Relaxed structures: Ni3Pd

Hydrostatic pressure was applied to Ni3Pd. The atoms and the lattice relaxed at each pressure.

Ni3Pd (Fm-3m), at 2 GPa, spin-polarized, relaxed in PBE (VASP):
{"group": "Fm-3m", "cell": {"a": 5.782}, "sites": [["Ni", "4b", 0, 0, 0.5], ["Ni", "8c", 0.25, 0.25, 0.25], ["Pd", "4a", 0, 0, 0]]}

Ni3Pd (Fm-3m), at 4 GPa, spin-polarized, relaxed in PBE (VASP):
{"group": "Fm-3m", "cell": {"a": 5.762}, "sites": [["Ni", "4b", 0, 0, 0.5], ["Ni", "8c", 0.25, 0.25, 0.25], ["Pd", "4a", 0, 0, 0]]}

Ni3Pd (Fm-3m), at 8 GPa, spin-polarized, relaxed in PBE (VASP):
{"group": "Fm-3m", "cell": {"a": 5.725}, "sites": [["Ni", "4b", 0, 0, 0.5], ["Ni", "8c", 0.25, 0.25, 0.25], ["Pd", "4a", 0, 0, 0]]}
